Relaxed structures: La2TaNbO8

In La2TaNbO8, a fraction x of the La atoms was replaced by Y. Every composition used one cell of 12 atoms with 2 of these sites, and the atoms and the lattice relaxed.

La2TaNbO8 (C2), relaxed in optB88-vdW (SIESTA):
{"group": "C2", "cell": {"a": 7.338, "b": 11.53, "c": 5.215, "beta": 130.28}, "sites": [["La", "2a", 0, 0.3699, 0], ["La", "2b", 0, 0.6308, 0.5], ["Nb", "2b", 0, 0.1018, 0.5], ["O", "4c", 0.1497, 0.7947, 0.9132], ["O", "4c", 0.15, 0.2053, 0.4122], ["O", "4c", 0.2323, 0.0311, 0.9406], ["O", "4c", 0.2379, 0.9678, 0.4427], ["Ta", "2a", 0, 0.8998, 0]]}

LaYTaNbO8 (C2), relaxed in HSE06 (VASP):
{"group": "C2", "cell": {"a": 7.115, "b": 11.226, "c": 5.104, "beta": 130.2}, "sites": [["La", "2b", 0, 0.6319, 0.5], ["Nb", "2b", 0, 0.101, 0.5], ["O", "4c", 0.1405, 0.2075, 0.3957], ["O", "4c", 0.1627, 0.7964, 0.9235], ["O", "4c", 0.2355, 0.0295, 0.9451], ["O", "4c", 0.2399, 0.9652, 0.459], ["Ta", "2a", 0, 0.901, 0], ["Y", "2a", 0, 0.3688, 0]]}

LaYTaNbO8 (C2), relaxed in r2SCAN (VASP):
{"group": "C2", "cell": {"a": 7.149, "b": 11.238, "c": 5.125, "beta": 130.42}, "sites": [["La", "2b", 0, 0.6315, 0.5], ["Nb", "2b", 0, 0.1023, 0.5], ["O", "4c", 0.1417, 0.2089, 0.3959], ["O", "4c", 0.164, 0.7953, 0.9253], ["O", "4c", 0.2372, 0.0293, 0.9445], ["O", "4c", 0.2402, 0.9651, 0.4577], ["Ta", "2a", 0, 0.8995, 0], ["Y", "2a", 0, 0.3695, 0]]}

LaYTaNbO8 (C2), relaxed in optB88-vdW (SIESTA):
{"group": "C2", "cell": {"a": 7.197, "b": 11.282, "c": 5.157, "beta": 130.64}, "sites": [["La", "2b", 0, 0.6308, 0.5], ["Nb", "2b", 0, 0.1033, 0.5], ["O", "4c", 0.1421, 0.2104, 0.3954], ["O", "4c", 0.165, 0.7944, 0.9268], ["O", "4c", 0.24, 0.0287, 0.9447], ["O", "4c", 0.241, 0.9652, 0.4563], ["Ta", "2a", 0, 0.8982, 0], ["Y", "2a", 0, 0.3703, 0]]}

Y2TaNbO8 (C2), relaxed in HSE06 (VASP):
{"group": "C2", "cell": {"a": 6.989, "b": 10.959, "c": 5.054, "beta": 130.83}, "sites": [["Nb", "2b", 0, 0.104, 0.5], ["O", "4c", 0.1568, 0.2085, 0.4095], ["O", "4c", 0.157, 0.7906, 0.9097], ["O", "4c", 0.2391, 0.0314, 0.9569], ["O", "4c", 0.2478, 0.968, 0.4628], ["Ta", "2a", 0, 0.8988, 0], ["Y", "2a", 0, 0.3694, 0], ["Y", "2b", 0, 0.6308, 0.5]]}

Y2TaNbO8 (C2), relaxed in optB88-vdW (SIESTA):
{"group": "C2", "cell": {"a": 7.077, "b": 11.026, "c": 5.105, "beta": 131.31}, "sites": [["Nb", "2b", 0, 0.1067, 0.5], ["O", "4c", 0.1598, 0.7888, 0.9131], ["O", "4c", 0.1601, 0.2108, 0.4105], ["O", "4c", 0.2431, 0.0311, 0.9563], ["O", "4c", 0.2493, 0.9678, 0.4595], ["Ta", "2a", 0, 0.8957, 0], ["Y", "2a", 0, 0.3706, 0], ["Y", "2b", 0, 0.6297, 0.5]]}
